Relaxed structures: SrSnSe2

In SrSnSe2, every Se atom was replaced by S or Te. Each began in the structure of SrSnSe2, and the atoms and the lattice relaxed within its symmetry.

SrSnSe2 (Cm), relaxed in LDA (GPAW):
{"group": "Cm", "cell": {"a": 6.05, "b": 6.022, "c": 6.086, "beta": 90.07}, "sites": [["Se", "2a", 0.0184, 0, 0.4977], ["Se", "2a", 0.4991, 0, 0.0217], ["Sn", "2a", 0.4852, 0, 0.48], ["Sr", "2a", 0.0002, 0, 0.9998]]}

SrSnS2 (Cm), relaxed in LDA (GPAW):
{"group": "Cm", "cell": {"a": 5.846, "b": 5.811, "c": 5.873, "beta": 91.52}, "sites": [["S", "2a", 0.0309, 0, 0.4924], ["S", "2a", 0.4917, 0, 0.0321], ["Sn", "2a", 0.4879, 0, 0.4802], ["Sr", "2a", 0.4923, 0.5, 0.9943]]}

SrSnTe2 (Cm), relaxed in PBEsol (our DFT code):
{"group": "Cm", "cell": {"a": 6.49, "b": 6.458, "c": 6.552, "beta": 90.66}, "sites": [["Sn", "2a", 0.4808, 0, 0.5246], ["Sr", "2a", 0.0059, 0, 0.9948], ["Te", "2a", 0.0046, 0.5, 0.9841], ["Te", "2a", 0.0114, 0, 0.4974]]}

SrSnTe2 (Cm), relaxed in r2SCAN (our DFT code):
{"group": "Cm", "cell": {"a": 6.634, "b": 6.56, "c": 6.685, "beta": 90.97}, "sites": [["Sn", "2a", 0.4726, 0, 0.5299], ["Sr", "2a", 0.0057, 0, 0.9956], ["Te", "2a", 0.0035, 0.5, 0.9765], ["Te", "2a", 0.021, 0, 0.4989]]}

SrSnTe2 (Cm), relaxed in LDA (GPAW):
{"group": "Cm", "cell": {"a": 6.417, "b": 6.389, "c": 6.477, "beta": 90.61}, "sites": [["Sn", "2a", 0.4818, 0, 0.5234], ["Sr", "2a", 0.0057, 0, 0.9952], ["Te", "2a", 0.0046, 0.5, 0.9847], ["Te", "2a", 0.0107, 0, 0.4975]]}

SrSnS2 (Cm), held on the lattice of SrSnSe2, relaxed in HSE06 (our DFT code):
{"group": "Cm", "cell": {"a": 6.224, "b": 6.165, "c": 6.253, "beta": 90.1}, "sites": [["S", "2a", 0.0466, 0, 0.4861], ["S", "2a", 0.4904, 0, 0.0461], ["Sn", "2a", 0.4666, 0, 0.4641], ["Sr", "2a", 0.4991, 0.5, 0.0028]]}

SrSnS2 (Cm), held on the lattice of SrSnSe2, relaxed in PBEsol (our DFT code):
{"group": "Cm", "cell": {"a": 6.116, "b": 6.082, "c": 6.154, "beta": 90.03}, "sites": [["S", "2a", 0.0381, 0, 0.4901], ["S", "2a", 0.4933, 0, 0.0392], ["Sn", "2a", 0.4724, 0, 0.4683], ["Sr", "2a", 0.4991, 0.5, 0.0014]]}

SrSnS2 (Cm), held on the lattice of SrSnSe2, relaxed in r2SCAN (our DFT code):
{"group": "Cm", "cell": {"a": 6.234, "b": 6.169, "c": 6.26, "beta": 90.14}, "sites": [["S", "2a", 0.0466, 0, 0.4872], ["S", "2a", 0.4907, 0, 0.046], ["Sn", "2a", 0.467, 0, 0.4646], ["Sr", "2a", 0.4985, 0.5, 0.0014]]}

SrSnS2 (Cm), held on the lattice of SrSnSe2, relaxed in LDA (GPAW):
{"group": "Cm", "cell": {"a": 6.05, "b": 6.021, "c": 6.086, "beta": 90.09}, "sites": [["S", "2a", 0.0369, 0, 0.4908], ["S", "2a", 0.4935, 0, 0.0384], ["Sn", "2a", 0.4738, 0, 0.4699], ["Sr", "2a", 0.4985, 0.5, 0]]}
